Crystal record: GeSnSSe (Pmm2)

This crystal was derived from PbSnSSe (Pmm2; itself made from PbS by substitution) by replacing Pb by Ge.

Structure relaxed by PBEsol in the program VASP. Relaxed separately: the machine-learned potential PET-OMat-S.

Computing times, on virtual CPUs of a shared server
Method | k-points | One run
PBEsol (VASP) | 9×7×9 | 4 min on 1 CPU
r2SCAN (VASP) | 9×7×9 | 6 min on 2 CPUs
PET-OMat-S | n/a | under 1 s on 1 CPU
One run is the wall time to compute the 4-atom cell from scratch, at fixed geometry with those k-points, plus any analysis of its bands, orbitals and charges, which differs between methods.

A machine-learned potential finds that this structure, once disturbed, distorts and gains at least 34 meV per atom. The formation energy's elemental references include the S8 molecule.

The crystal is orthorhombic, Pmm2 (No. 25), with a = 3.966 Å, b = 5.718 Å, c = 4.060 Å. Its sites are S 1b (0, 1/2, 0.243); Se 1c (1/2, 0, 0.710); Sn 1d (1/2, 1/2, 0.770); Ge 1a (0, 0, 0.278). Sn has 4 S at 2.76 to 2.92 and 2 Se at 2.87 Å; Ge has 2 S at 2.86 and 4 Se at 2.65 to 3.04 Å.

At 0 K, PET-OMat-S finds it unstable, with imaginary vibration at the zone centre (down to 146i cm⁻¹).

Method | Formation energy (eV/atom) | Volume per atom (Å³)
PBEsol | −0.318 | 23.02
PET-OMat-S | −0.297 | 24.71

It has no band gap in PBEsol.